Relaxed structures: SnGe5N8

In SnGe5N8, one N atom in 16 (next to 4 Ge) was replaced by C or O. All runs used one cell of 28 atoms, in which the atoms and the lattice relaxed.

SnGe5N8 (R-3m), relaxed in PBEsol (VASP):
{"group": "R-3m", "cell": {"a": 5.907, "c": 14.602}, "sites": [["Ge", "6c", 0, 0, 0.122], ["Ge", "9e", 0, 0.5, 0], ["N", "6c", 0, 0, 0.257], ["N", "18h", 0.0125, 0.5063, 0.2575], ["Sn", "3b", 0, 0, 0.5]]}

SnGe5N8 (R-3m), relaxed in r2SCAN (VASP):
{"group": "R-3m", "cell": {"a": 5.919, "c": 14.626}, "sites": [["Ge", "6c", 0, 0, 0.122], ["Ge", "9e", 0, 0.5, 0], ["N", "6c", 0, 0, 0.2571], ["N", "18h", 0.0132, 0.5066, 0.2574], ["Sn", "3b", 0, 0, 0.5]]}

C substituting for N (next to 4 Ge) in SnGe5N8 (R-3m), 1 in 16, spin-polarized, relaxed in PBEsol (VASP):
28
Lattice="-5.9068 0 0 -2.9534 -5.1155 0 0 3.4103 9.8203" pbc="T T T"
C -5.907 -3.41 1.149
N -2.953 -3.351 1.124
N -4.379 -0.882 1.124
N -1.528 -0.882 1.124
Ge -5.907 0 1.815
Sn -2.953 -1.705 2.462
Ge -5.907 -3.41 3.148
N -7.448 -2.521 3.815
N -4.366 -2.521 3.815
N -2.953 -0.074 3.815
N -5.907 0 3.795
Ge -2.953 -3.403 4.913
Ge -4.424 -0.856 4.913
Ge -1.483 -0.856 4.913
N -2.953 -1.705 6.034
N -5.907 -1.64 6.028
N -4.486 0.82 6.028
N -1.421 0.82 6.028
Ge -2.953 1.705 6.687
Sn -5.907 0 7.357
Ge -2.953 -1.705 7.987
N -7.338 -0.826 8.674
N -4.475 -0.826 8.674
N -5.907 1.653 8.674
N -2.953 1.705 8.708
Ge -5.907 -1.698 9.804
Ge -7.377 0.849 9.804
Ge -4.437 0.849 9.804

C substituting for N (next to 4 Ge) in SnGe5N8 (R-3m), 1 in 16, spin-polarized, relaxed in r2SCAN (VASP) (doubtful):
28
Lattice="-5.9235 0 0 -2.9618 -5.1299 0 0 3.42 9.8302" pbc="T T T"
N -2.962 -3.356 1.123
N -4.388 -0.887 1.123
N -1.536 -0.887 1.123
C -5.924 -3.42 1.154
Ge -5.924 0 1.813
Sn -2.962 -1.71 2.462
Ge -5.924 -3.42 3.158
N -7.473 -2.525 3.819
N -4.374 -2.525 3.819
N -2.962 -0.079 3.819
N -5.924 0 3.801
Ge -2.962 -3.414 4.919
Ge -4.437 -0.858 4.919
Ge -1.486 -0.858 4.919
N -2.962 -1.71 6.042
N -5.924 -1.642 6.036
N -4.502 0.821 6.036
N -1.422 0.821 6.036
Ge -2.962 1.71 6.699
Sn -5.924 0 7.363
Ge -2.962 -1.71 8
N -7.354 -0.826 8.683
N -4.493 -0.826 8.683
N -5.924 1.651 8.683
N -2.962 1.71 8.714
Ge -5.924 -1.709 9.807
Ge -4.444 0.854 9.807
Ge -1.48 0.854 9.807

O substituting for N (next to 4 Ge) in SnGe5N8 (R-3m), 1 in 16, relaxed in PBEsol (VASP):
28
Lattice="-5.9189 0 0 -2.9594 -5.1259 0 0 3.4173 9.8353" pbc="T T T"
N -2.959 -3.35 1.111
N -4.381 -0.888 1.111
N -1.538 -0.888 1.111
O -5.919 -3.417 1.193
Ge -5.919 0 1.813
Sn -2.959 -1.709 2.454
Ge -5.919 -3.417 3.212
N -7.46 -2.528 3.803
N -4.378 -2.528 3.803
N -2.959 -0.071 3.803
N -5.919 0 3.799
Ge -7.398 -0.854 4.921
Ge -4.439 -0.854 4.921
Ge -5.919 1.708 4.921
N -2.959 -1.709 6.037
N -5.919 -1.645 6.041
N -4.494 0.822 6.041
N -1.424 0.822 6.041
Ge -2.959 1.709 6.696
Sn -5.919 0 7.367
Ge -2.959 -1.709 8.02
N -7.332 -0.816 8.733
N -4.506 -0.816 8.733
N -5.919 1.632 8.733
N -2.959 1.709 8.68
Ge -4.404 0.874 9.782
Ge -1.514 0.874 9.782
Ge -2.959 3.377 9.782

O substituting for N (next to 4 Ge) in SnGe5N8 (R-3m), 1 in 16, relaxed in r2SCAN (VASP):
28
Lattice="-5.9316 0 0 -2.9658 -5.1369 0 0 3.4246 9.8513" pbc="T T T"
N -2.966 -3.353 1.115
N -4.387 -0.892 1.115
N -1.545 -0.892 1.115
O -5.932 -3.425 1.193
Ge -5.932 0 1.818
Sn -2.966 -1.712 2.459
Ge -5.932 -3.425 3.206
N -7.479 -2.531 3.807
N -4.385 -2.531 3.807
N -2.966 -0.074 3.807
N -5.932 0 3.808
Ge -7.414 -0.856 4.929
Ge -4.449 -0.856 4.929
Ge -5.932 1.712 4.929
N -2.966 -1.712 6.042
N -5.932 -1.644 6.052
N -4.508 0.822 6.052
N -1.424 0.822 6.052
Ge -2.966 1.712 6.708
Sn -5.932 0 7.38
Ge -2.966 -1.712 8.033
N -7.344 -0.816 8.748
N -4.519 -0.816 8.748
N -5.932 1.631 8.748
N -2.966 1.712 8.697
Ge -4.414 0.876 9.8
Ge -1.518 0.876 9.8
Ge -2.966 3.384 9.8
